Relaxed structures: Mn3TeO6

In Mn3TeO6, every Te atom was replaced by S or Se. Each began in the structure of Mn3TeO6, and the atoms and the lattice relaxed within its symmetry.

Mn3SeO6 (R-3), held on the lattice of Mn3TeO6, spin-polarized, relaxed in PBE (VASP):
{"group": "R-3", "cell": {"a": 8.938, "c": 10.848}, "sites": [["Mn", "18f", 0.0418, 0.2528, 0.2149], ["O", "18f", 0.0295, 0.19, 0.8711], ["O", "18f", 0.0619, 0.2083, 0.3998], ["Se", "3a", 0, 0, 0], ["Se", "3b", 0, 0, 0.5]]}
